Relaxed structures: NaSr2Ta3O9

One point defect at a time was put into NaSr2Ta3O9: Na-on-Sr antisite; Ta vacancy (site 2 of 2); Na-on-Ta antisite (site 2 of 2). The perfect cell has 30 atoms. Its lattice was held, and the atoms relaxed.

NaSr2Ta3O9 (P-3m1), relaxed in PBEsol:
{"group": "P-3m1", "cell": {"a": 5.65, "c": 6.915}, "sites": [["Na", "1a", 0, 0, 0], ["O", "3e", 0, 0.5, 0], ["O", "6i", 0.1683, 0.3367, 0.6633], ["Sr", "2d", "1/3", "2/3", 0.3276], ["Ta", "1b", 0, 0, 0.5], ["Ta", "2d", "1/3", "2/3", 0.8351]]}

A neutral Na-on-Sr antisite in NaSr2Ta3O9 (P-3m1), 30-atom cell, relaxed in PBEsol:
30
Lattice="5.6503 0 0 -2.8251 4.8933 0 0 0 13.831" pbc="T T T"
Na 0 0 0.143
Ta 2.825 1.631 1.161
O 1.428 0.824 2.329
O 4.222 0.824 2.329
O 2.825 3.245 2.329
Na 0 3.262 2.28
Ta 0 0 3.436
O 0 1.627 4.614
Sr 2.825 1.631 4.563
O -1.416 4.08 4.614
O 1.416 4.08 4.614
Ta 0 3.262 5.752
Na 0 0 6.8
O -1.41 2.448 6.92
O 1.41 2.448 6.92
O 0 4.89 6.92
Ta 2.825 1.631 8.046
O 1.428 0.824 9.247
O 4.222 0.824 9.247
O 2.825 3.244 9.247
Sr 0 3.262 9.186
Ta 0 0 10.377
O 0 1.654 11.497
O -1.393 4.066 11.497
O 1.393 4.066 11.497
Sr 2.825 1.631 11.599
Ta 0 3.262 12.724
O 2.825 0.02 13.803
O 1.43 2.436 13.803
O 4.22 2.436 13.803

A neutral Na-on-Sr antisite in NaSr2Ta3O9 (P-3m1), 30-atom cell, relaxed in r2SCAN:
30
Lattice="5.6625 0 0 -2.8312 4.9038 0 0 0 13.8657" pbc="T T T"
Na 0 0 0.154
Ta 2.831 1.635 1.165
O 1.429 0.825 2.332
O 4.233 0.825 2.332
Na 0 3.269 2.279
O 2.831 3.253 2.332
Ta 0 0 3.44
O 0 1.63 4.625
Sr 2.831 1.635 4.582
O -1.42 4.089 4.625
O 1.42 4.089 4.625
Ta 0 3.269 5.763
Na 0 0 6.809
O -1.413 2.453 6.934
O 1.413 2.453 6.934
O 0 4.901 6.934
Ta 2.831 1.635 8.063
Sr 0 3.269 9.208
O 1.431 0.826 9.27
O 4.232 0.826 9.27
O 2.831 3.252 9.27
Ta 0 0 10.406
O 0 1.657 11.529
O -1.396 4.075 11.529
O 1.396 4.075 11.529
Sr 2.831 1.635 11.625
Ta 0 3.269 12.764
O 2.831 0.019 13.842
O 1.432 2.443 13.842
O 4.231 2.443 13.842

A neutral Ta vacancy (site 2 of 2) in NaSr2Ta3O9 (P-3m1), 30-atom cell, relaxed in PBEsol:
29
Lattice="5.6503 0 0 -2.8251 4.8933 0 0 0 13.831" pbc="T T T"
Na 0 0 0.137
Ta 2.825 1.631 1.17
O 1.413 0.816 2.176
O 4.237 0.816 2.176
O 2.825 3.261 2.176
Sr 0 3.262 2.66
Ta 0 0 3.542
O 0 1.617 4.452
O -1.425 4.085 4.452
O 1.425 4.085 4.452
Sr 2.825 1.631 4.897
Na 0 0 6.611
O 2.825 0.052 7.026
O 1.458 2.421 7.026
O 4.193 2.421 7.026
Ta 2.825 1.631 8.018
Sr 0 3.262 8.78
O 1.433 0.828 9.384
O 4.217 0.828 9.384
O 2.825 3.238 9.384
Ta 0 0 10.389
Sr 2.825 1.631 11.535
O 0 1.637 11.56
O -1.408 4.075 11.56
O 1.408 4.075 11.56
Ta 0 3.262 12.72
O 2.825 0.022 13.755
O 1.432 2.436 13.755
O 4.219 2.436 13.755

A neutral Ta vacancy (site 2 of 2) in NaSr2Ta3O9 (P-3m1), 30-atom cell, relaxed in r2SCAN:
29
Lattice="5.6625 0 0 -2.8312 4.9038 0 0 0 13.8657" pbc="T T T"
Na 0 0 0.141
Ta 2.831 1.635 1.17
O 1.421 0.82 2.175
O 4.242 0.82 2.175
O 2.831 3.263 2.175
Sr 0 3.269 2.642
Ta 0 0 3.545
O 0 1.61 4.457
O -1.437 4.099 4.457
O 1.437 4.099 4.457
Sr 2.831 1.635 4.902
Na 0 0 6.611
O 2.831 0.058 7.054
O 1.466 2.423 7.054
O 4.196 2.423 7.054
Ta 2.831 1.635 8.041
Sr 0 3.269 8.832
O 1.432 0.827 9.412
O 4.23 0.827 9.412
O 2.831 3.25 9.412
Ta 0 0 10.416
O 0 1.642 11.59
Sr 2.831 1.635 11.57
O -1.409 4.083 11.59
O 1.409 4.083 11.59
Ta 0 3.269 12.753
O 2.831 0.018 13.791
O 1.431 2.443 13.791
O 4.232 2.443 13.791

A neutral Na-on-Ta antisite (site 2 of 2) in NaSr2Ta3O9 (P-3m1), 30-atom cell, relaxed in PBEsol:
30
Lattice="5.6503 0 0 -2.8251 4.8933 0 0 0 13.831" pbc="T T T"
Na 0 0 0.095
Ta 2.825 1.631 1.148
O 1.412 0.815 2.15
O 4.239 0.815 2.15
O 2.825 3.263 2.15
Sr 0 3.262 2.499
Ta 0 0 3.493
O 0 1.622 4.388
O -1.42 4.082 4.388
O 1.42 4.082 4.388
Sr 2.825 1.631 4.84
Na 0 3.262 5.768
Na 0 0 6.758
O 2.825 0.042 7.084
O 1.449 2.426 7.084
O 4.202 2.426 7.084
Ta 2.825 1.631 8.027
Sr 0 3.262 8.928
O 1.437 0.83 9.418
O 4.213 0.83 9.418
O 2.825 3.234 9.418
Ta 0 0 10.391
Sr 2.825 1.631 11.536
O 0 1.638 11.57
O -1.406 4.074 11.57
O 1.406 4.074 11.57
Ta 0 3.262 12.709
O 2.825 0.016 13.758
O 1.427 2.439 13.758
O 4.224 2.439 13.758

A neutral Na-on-Ta antisite (site 2 of 2) in NaSr2Ta3O9 (P-3m1), 30-atom cell, relaxed in r2SCAN:
30
Lattice="5.6625 0 0 -2.8312 4.9038 0 0 0 13.8657" pbc="T T T"
Na 0 0 0.1
Ta 2.831 1.635 1.151
O 1.419 0.819 2.155
O 4.243 0.819 2.155
O 2.831 3.265 2.155
Sr 0 3.269 2.49
Ta 0 0 3.506
O 0 1.617 4.402
O -1.431 4.095 4.402
O 1.431 4.095 4.402
Sr 2.831 1.635 4.846
Na 0 3.269 5.783
Na 0 0 6.756
O 2.831 0.048 7.101
O 1.457 2.428 7.101
O 4.205 2.428 7.101
Ta 2.831 1.635 8.041
Sr 0 3.269 8.963
O 1.435 0.829 9.442
O 4.227 0.829 9.442
O 2.831 3.246 9.442
Ta 0 0 10.414
O 0 1.643 11.601
Sr 2.831 1.635 11.569
O -1.408 4.082 11.601
O 1.408 4.082 11.601
Ta 0 3.269 12.741
O 2.831 0.012 13.796
O 1.426 2.446 13.796
O 4.236 2.446 13.796
